Relaxed structures: In2AlGaS4

Hydrostatic pressure was applied to In2AlGaS4. The atoms and the lattice relaxed at each pressure.

In2AlGaS4 (C2), relaxed in r2SCAN (GPAW):
{"group": "C2", "cell": {"a": 9.928, "b": 8.245, "c": 5.937, "beta": 125.68}, "sites": [["Al", "2a", 0, 0.011, 0], ["Ga", "2b", 0, 0.9882, 0.5], ["In", "2a", 0, 0.5729, 0], ["In", "2b", 0, 0.4272, 0.5], ["S", "4c", 0.1497, 0.1507, 0.8891], ["S", "4c", 0.1505, 0.8497, 0.3817]]}

In2AlGaS4 (C2), at 2 GPa, relaxed in PBEsol (VASP):
{"group": "C2", "cell": {"a": 9.565, "b": 7.636, "c": 5.924, "beta": 127.64}, "sites": [["Al", "2b", 0, 0.9915, 0.5], ["Ga", "2a", 0, 0.009, 0], ["In", "2a", 0, 0.5387, 0], ["In", "2b", 0, 0.4608, 0.5], ["S", "4c", 0.1614, 0.8399, 0.9138], ["S", "4c", 0.1615, 0.1601, 0.4193]]}

In2AlGaS4 (C2), at 2 GPa, relaxed in r2SCAN (GPAW):
{"group": "C2", "cell": {"a": 9.762, "b": 7.916, "c": 5.906, "beta": 127.0}, "sites": [["Al", "2b", 0, 0.989, 0.5], ["Ga", "2a", 0, 0.0118, 0], ["In", "2a", 0, 0.5579, 0], ["In", "2b", 0, 0.442, 0.5], ["S", "4c", 0.1559, 0.8444, 0.9111], ["S", "4c", 0.1565, 0.1552, 0.4202]]}

In2AlGaS4 (C2), at 4 GPa, relaxed in PBEsol (VASP):
{"group": "C2", "cell": {"a": 9.471, "b": 7.39, "c": 5.925, "beta": 128.72}, "sites": [["Al", "2b", 0, 0.9999, 0.5], ["Ga", "2a", 0, 0.0001, 0], ["In", "2a", 0, 0.5002, 0], ["In", "2b", 0, 0.4998, 0.5], ["S", "4c", 0.1651, 0.1651, 0.4177], ["S", "4c", 0.1651, 0.8349, 0.9125]]}

In2AlGaS4 (started in C2), at 6 GPa, relaxed in PBEsol (VASP):
{"group": "I-42m", "cell": {"a": 7.286, "c": 5.889}, "sites": [["Al", "2b", 0, 0, 0.5], ["Ga", "2a", 0, 0, 0], ["In", "4c", 0, 0.5, 0], ["S", "8i", 0.1673, 0.1673, 0.2526]]}

In2AlGaS4 (started in C2), at 6 GPa, relaxed in r2SCAN (GPAW) (doubtful: the cell's symmetry or starting geometry may have kept it from a lower structure):
{"group": "I-42m", "cell": {"a": 7.449, "c": 5.907}, "sites": [["Al", "2b", 0, 0, 0.5], ["Ga", "2a", 0, 0, 0], ["In", "4c", 0, 0.5, 0], ["S", "8i", 0.1633, 0.1633, 0.7457]]}
